Crystal record: CsO4I (I41/amd)

CsO4I was built from CsO4Br (I41/amd) by replacing Br by I.

HSE06: hybrid DFT (VASP), gave the structure
r2SCAN: meta-GGA DFT (VASP), relaxed for itself
MACE-MPA-0: machine-learned potential, relaxed for itself
mBEEF: meta-GGA DFT (VASP), at the HSE06 geometry

Computing times, on virtual CPUs of a shared Intel Xeon server
Method | k-points | One run
HSE06 (VASP) | 3×3×3 | 5.7 min on 16 CPUs
r2SCAN (VASP) | 5×5×5 | 3.5 min on 2 CPUs
mBEEF (VASP) | 5×5×5 | 6 min on 1 CPU
revTPSS (VASP) | 5×5×5 | 11 min on 1 CPU
HSE06+BSE (VASP) | 4×4×4 | 24 min on 16 CPUs
MACE-MPA-0 | n/a | under 1 s on 1 CPU
One run is the wall time to compute the 12-atom cell from scratch, at fixed geometry with those k-points, plus any analysis of its bands, orbitals and charges, which differs between methods. Semilocal runs correct the energies, forces and stresses of HSE06 (VASP) for a coarse k-mesh, and a single run's time leaves them out. The time of a method with +BSE in its name includes its semilocal bands and screening, but not the run whose gap it borrows.

Spin-orbit coupling is left out of the properties listed below, though the crystal holds I. The formation energy's elemental references include the I2 molecule. mBEEF is a meta-GGA that was fitted to molecules, solids and adsorption together. mBEEF typically makes a semiconductor's gap 0.5 eV too narrow. The HSE06 k-mesh is coarse, which can put its gap about 0.05 eV off.

The crystal is tetragonal, I41/amd (No. 141, origin choice 1), with a = 6.122 Å, c = 14.779 Å. Its sites are O 16h (0.237, 0, 0.0675); I 4a (0, 0, 0); Cs 4b (0, 0, 1/2). I has 4 O at 1.76 Å.

Property | HSE06 | r2SCAN | MACE-MPA-0 | mBEEF
Band gap (eV) | 4.74 | 3.25 | n/a | 3.36
Formation energy (eV/atom) | −0.697 | −0.841 | −0.933 | n/a
Volume per atom (Å³) | 23.08 | 22.00 | 25.19 | n/a
Bulk modulus (GPa) | n/a | n/a | 13 | n/a
Harmonic-mean electron mass (m_e) | 0.663 | 0.677 | n/a | n/a
Harmonic-mean hole mass (m_e) | 4.92 | 4.31 | n/a | n/a

In HSE06 the gap is direct; the valence edge is mainly O p; the conduction edge is mainly O p and I s. Excitons were added by the Bethe-Salpeter equation (HSE06+BSE, in VASP), on r2SCAN bands moved rigidly to the gap of HSE06. In tests, such excitons' binding energies lay 10 to 90% above those of published calculations. The ions are held still. In a polar crystal their screening weakens the real binding, at times severalfold if it is well under 1 eV. HSE06's gap is often 1 to 3 eV too narrow in a wide-gap crystal, and about 1 eV in a thin film, which puts the excitons too low by as much, and an index up to 15% too high. In HSE06+BSE, the lowest direct exciton's binding energy is 3.24 eV and the lowest bright exciton's energy is 2.87 eV. The binding energy counts from the smallest direct gap, and that exciton is dark or weak.

At 0 K, MACE-MPA-0 finds no imaginary vibration in a supercell of 48 atoms.